Relaxed structures: Pb4MgS3Se2

In Pb4MgS3Se2, every Mg atom was replaced by Zn, Ge or Cd. Each began in the structure of Pb4MgS3Se2, and the atoms and the lattice relaxed within its symmetry.

Pb4MgS3Se2 (I4mm), relaxed in HSE06 (our DFT code):
{"group": "I4mm", "cell": {"a": 4.212, "c": 29.721}, "sites": [["Mg", "2a", 0, 0, 0.0031], ["Pb", "2a", 0, 0, 0.2007], ["Pb", "2a", 0, 0, 0.403], ["Pb", "2a", 0, 0, 0.5958], ["Pb", "2a", 0, 0, 0.798], ["S", "2a", 0, 0, 0.0882], ["S", "2a", 0, 0, 0.295], ["S", "2a", 0, 0, 0.7038], ["Se", "2a", 0, 0, 0.5003], ["Se", "2a", 0, 0, 0.9121]]}

Pb4MgS3Se2 (I4mm), relaxed in vdW-DF3-opt1 (Quantum ESPRESSO):
{"group": "I4mm", "cell": {"a": 4.18, "c": 29.353}, "sites": [["Mg", "2a", 0, 0, 0.0033], ["Pb", "2a", 0, 0, 0.1989], ["Pb", "2a", 0, 0, 0.4008], ["Pb", "2a", 0, 0, 0.5979], ["Pb", "2a", 0, 0, 0.7994], ["S", "2a", 0, 0, 0.0905], ["S", "2a", 0, 0, 0.2963], ["S", "2a", 0, 0, 0.7023], ["Se", "2a", 0, 0, 0.5002], ["Se", "2a", 0, 0, 0.9104]]}

Pb4MgS3Se2 (I4mm), relaxed in r2SCAN+rVV10 (our DFT code):
{"group": "I4mm", "cell": {"a": 4.191, "c": 29.467}, "sites": [["Mg", "2a", 0, 0, 0.0031], ["Pb", "2a", 0, 0, 0.1993], ["Pb", "2a", 0, 0, 0.4016], ["Pb", "2a", 0, 0, 0.5972], ["Pb", "2a", 0, 0, 0.7991], ["S", "2a", 0, 0, 0.0894], ["S", "2a", 0, 0, 0.2956], ["S", "2a", 0, 0, 0.7031], ["Se", "2a", 0, 0, 0.5003], ["Se", "2a", 0, 0, 0.9112]]}

Pb4MgS3Se2 (I4mm), relaxed in optB88-vdW (CP2K):
{"group": "I4mm", "cell": {"a": 4.286, "c": 30.112}, "sites": [["Mg", "2a", 0, 0, 0.0035], ["Pb", "2a", 0, 0, 0.1993], ["Pb", "2a", 0, 0, 0.4019], ["Pb", "2a", 0, 0, 0.5969], ["Pb", "2a", 0, 0, 0.7987], ["S", "2a", 0, 0, 0.0893], ["S", "2a", 0, 0, 0.2956], ["S", "2a", 0, 0, 0.7027], ["Se", "2a", 0, 0, 0.5004], ["Se", "2a", 0, 0, 0.9116]]}

Pb4ZnS3Se2 (I4mm), unstable to distortion according to a learned potential, relaxed in HSE06 (our DFT code):
{"group": "I4mm", "cell": {"a": 4.222, "c": 29.673}, "sites": [["Pb", "2a", 0, 0, 0.201], ["Pb", "2a", 0, 0, 0.4056], ["Pb", "2a", 0, 0, 0.5928], ["Pb", "2a", 0, 0, 0.7978], ["S", "2a", 0, 0, 0.0827], ["S", "2a", 0, 0, 0.2935], ["S", "2a", 0, 0, 0.7054], ["Se", "2a", 0, 0, 0.5], ["Se", "2a", 0, 0, 0.9182], ["Zn", "2a", 0, 0, 0.003]]}

Pb4ZnS3Se2 (I4mm), unstable to distortion according to a learned potential, relaxed in vdW-DF3-opt1 (Quantum ESPRESSO):
{"group": "I4mm", "cell": {"a": 4.177, "c": 29.082}, "sites": [["Pb", "2a", 0, 0, 0.1984], ["Pb", "2a", 0, 0, 0.4023], ["Pb", "2a", 0, 0, 0.5958], ["Pb", "2a", 0, 0, 0.8], ["S", "2a", 0, 0, 0.0856], ["S", "2a", 0, 0, 0.2949], ["S", "2a", 0, 0, 0.7035], ["Se", "2a", 0, 0, 0.5], ["Se", "2a", 0, 0, 0.916], ["Zn", "2a", 0, 0, 0.0034]]}

Pb4ZnS3Se2 (I4mm), unstable to distortion according to a learned potential, relaxed in optB88-vdW (CP2K):
{"group": "I4mm", "cell": {"a": 4.291, "c": 29.907}, "sites": [["Pb", "2a", 0, 0, 0.1993], ["Pb", "2a", 0, 0, 0.4039], ["Pb", "2a", 0, 0, 0.5945], ["Pb", "2a", 0, 0, 0.799], ["S", "2a", 0, 0, 0.0843], ["S", "2a", 0, 0, 0.2945], ["S", "2a", 0, 0, 0.704], ["Se", "2a", 0, 0, 0.5002], ["Se", "2a", 0, 0, 0.9169], ["Zn", "2a", 0, 0, 0.0034]]}

Pb4GeS3Se2 (I4mm), unstable to distortion according to a learned potential, relaxed in HSE06 (our DFT code):
{"group": "I4mm", "cell": {"a": 4.211, "c": 30.426}, "sites": [["Ge", "2a", 0, 0, 0.0097], ["Pb", "2a", 0, 0, 0.2043], ["Pb", "2a", 0, 0, 0.4056], ["Pb", "2a", 0, 0, 0.6012], ["Pb", "2a", 0, 0, 0.8005], ["S", "2a", 0, 0, 0.0892], ["S", "2a", 0, 0, 0.2944], ["S", "2a", 0, 0, 0.6967], ["Se", "2a", 0, 0, 0.5021], ["Se", "2a", 0, 0, 0.8963]]}

Pb4GeS3Se2 (I4mm), unstable to distortion according to a learned potential, relaxed in vdW-DF3-opt1 (Quantum ESPRESSO):
{"group": "I4mm", "cell": {"a": 4.183, "c": 29.741}, "sites": [["Ge", "2a", 0, 0, 0.0063], ["Pb", "2a", 0, 0, 0.2021], ["Pb", "2a", 0, 0, 0.402], ["Pb", "2a", 0, 0, 0.6007], ["Pb", "2a", 0, 0, 0.8007], ["S", "2a", 0, 0, 0.0909], ["S", "2a", 0, 0, 0.2961], ["S", "2a", 0, 0, 0.6993], ["Se", "2a", 0, 0, 0.5008], ["Se", "2a", 0, 0, 0.9012]]}

Pb4GeS3Se2 (I4mm), unstable to distortion according to a learned potential, relaxed in optB88-vdW (CP2K):
{"group": "I4mm", "cell": {"a": 4.291, "c": 30.814}, "sites": [["Ge", "2a", 0, 0, 0.009], ["Pb", "2a", 0, 0, 0.2037], ["Pb", "2a", 0, 0, 0.4048], ["Pb", "2a", 0, 0, 0.6015], ["Pb", "2a", 0, 0, 0.8011], ["S", "2a", 0, 0, 0.0899], ["S", "2a", 0, 0, 0.295], ["S", "2a", 0, 0, 0.6967], ["Se", "2a", 0, 0, 0.5011], ["Se", "2a", 0, 0, 0.8973]]}

Pb4CdS3Se2 (I4mm), relaxed in HSE06 (our DFT code):
{"group": "I4mm", "cell": {"a": 4.235, "c": 29.743}, "sites": [["Cd", "2a", 0, 0, 0.0028], ["Pb", "2a", 0, 0, 0.2006], ["Pb", "2a", 0, 0, 0.4022], ["Pb", "2a", 0, 0, 0.5969], ["Pb", "2a", 0, 0, 0.7977], ["S", "2a", 0, 0, 0.0918], ["S", "2a", 0, 0, 0.2957], ["S", "2a", 0, 0, 0.7028], ["Se", "2a", 0, 0, 0.5003], ["Se", "2a", 0, 0, 0.9091]]}

Pb4CdS3Se2 (I4mm), relaxed in vdW-DF3-opt1 (Quantum ESPRESSO):
{"group": "I4mm", "cell": {"a": 4.198, "c": 29.452}, "sites": [["Cd", "2a", 0, 0, 0.003], ["Pb", "2a", 0, 0, 0.1992], ["Pb", "2a", 0, 0, 0.4003], ["Pb", "2a", 0, 0, 0.5986], ["Pb", "2a", 0, 0, 0.7989], ["S", "2a", 0, 0, 0.0939], ["S", "2a", 0, 0, 0.2969], ["S", "2a", 0, 0, 0.7015], ["Se", "2a", 0, 0, 0.5001], ["Se", "2a", 0, 0, 0.9076]]}

Pb4CdS3Se2 (I4mm), relaxed in r2SCAN+rVV10 (our DFT code):
{"group": "I4mm", "cell": {"a": 4.209, "c": 29.538}, "sites": [["Cd", "2a", 0, 0, 0.0028], ["Pb", "2a", 0, 0, 0.1995], ["Pb", "2a", 0, 0, 0.4011], ["Pb", "2a", 0, 0, 0.598], ["Pb", "2a", 0, 0, 0.7987], ["S", "2a", 0, 0, 0.0927], ["S", "2a", 0, 0, 0.2963], ["S", "2a", 0, 0, 0.7022], ["Se", "2a", 0, 0, 0.5002], ["Se", "2a", 0, 0, 0.9084]]}

Pb4CdS3Se2 (I4mm), relaxed in optB88-vdW (CP2K):
{"group": "I4mm", "cell": {"a": 4.304, "c": 30.204}, "sites": [["Cd", "2a", 0, 0, 0.0029], ["Pb", "2a", 0, 0, 0.1997], ["Pb", "2a", 0, 0, 0.4013], ["Pb", "2a", 0, 0, 0.5978], ["Pb", "2a", 0, 0, 0.7985], ["S", "2a", 0, 0, 0.0927], ["S", "2a", 0, 0, 0.2965], ["S", "2a", 0, 0, 0.7019], ["Se", "2a", 0, 0, 0.5003], ["Se", "2a", 0, 0, 0.9084]]}

Pb4CdS3Se2 (I4mm), held on the lattice of Pb4MgS3Se2, relaxed in HSE06 (our DFT code):
{"group": "I4mm", "cell": {"a": 4.212, "c": 29.712}, "sites": [["Cd", "2a", 0, 0, 0.0029], ["Pb", "2a", 0, 0, 0.2004], ["Pb", "2a", 0, 0, 0.4019], ["Pb", "2a", 0, 0, 0.5972], ["Pb", "2a", 0, 0, 0.798], ["S", "2a", 0, 0, 0.0921], ["S", "2a", 0, 0, 0.2958], ["S", "2a", 0, 0, 0.7026], ["Se", "2a", 0, 0, 0.5002], ["Se", "2a", 0, 0, 0.9088]]}

Pb4CdS3Se2 (I4mm), held on the lattice of Pb4MgS3Se2, relaxed in PBEsol (our DFT code):
{"group": "I4mm", "cell": {"a": 4.167, "c": 29.272}, "sites": [["Cd", "2a", 0, 0, 0.0031], ["Pb", "2a", 0, 0, 0.1991], ["Pb", "2a", 0, 0, 0.4003], ["Pb", "2a", 0, 0, 0.5985], ["Pb", "2a", 0, 0, 0.799], ["S", "2a", 0, 0, 0.0936], ["S", "2a", 0, 0, 0.2969], ["S", "2a", 0, 0, 0.7015], ["Se", "2a", 0, 0, 0.5], ["Se", "2a", 0, 0, 0.908]]}

Pb4CdS3Se2 (I4mm), held on the lattice of Pb4MgS3Se2, relaxed in r2SCAN (our DFT code):
{"group": "I4mm", "cell": {"a": 4.215, "c": 29.694}, "sites": [["Cd", "2a", 0, 0, 0.0028], ["Pb", "2a", 0, 0, 0.1998], ["Pb", "2a", 0, 0, 0.4015], ["Pb", "2a", 0, 0, 0.5977], ["Pb", "2a", 0, 0, 0.7984], ["S", "2a", 0, 0, 0.0924], ["S", "2a", 0, 0, 0.296], ["S", "2a", 0, 0, 0.7024], ["Se", "2a", 0, 0, 0.5003], ["Se", "2a", 0, 0, 0.9087]]}

Pb4CdS3Se2 (I4mm), held on the lattice of Pb4MgS3Se2, relaxed in vdW-DF3-opt1 (Quantum ESPRESSO):
{"group": "I4mm", "cell": {"a": 4.181, "c": 29.345}, "sites": [["Cd", "2a", 0, 0, 0.003], ["Pb", "2a", 0, 0, 0.199], ["Pb", "2a", 0, 0, 0.4001], ["Pb", "2a", 0, 0, 0.5987], ["Pb", "2a", 0, 0, 0.7991], ["S", "2a", 0, 0, 0.0941], ["S", "2a", 0, 0, 0.297], ["S", "2a", 0, 0, 0.7014], ["Se", "2a", 0, 0, 0.5001], ["Se", "2a", 0, 0, 0.9075]]}

Pb4CdS3Se2 (I4mm), held on the lattice of Pb4MgS3Se2, relaxed in optB88-vdW (CP2K):
{"group": "I4mm", "cell": {"a": 4.286, "c": 30.112}, "sites": [["Cd", "2a", 0, 0, 0.0029], ["Pb", "2a", 0, 0, 0.1995], ["Pb", "2a", 0, 0, 0.401], ["Pb", "2a", 0, 0, 0.598], ["Pb", "2a", 0, 0, 0.7987], ["S", "2a", 0, 0, 0.0929], ["S", "2a", 0, 0, 0.2966], ["S", "2a", 0, 0, 0.7018], ["Se", "2a", 0, 0, 0.5003], ["Se", "2a", 0, 0, 0.9083]]}
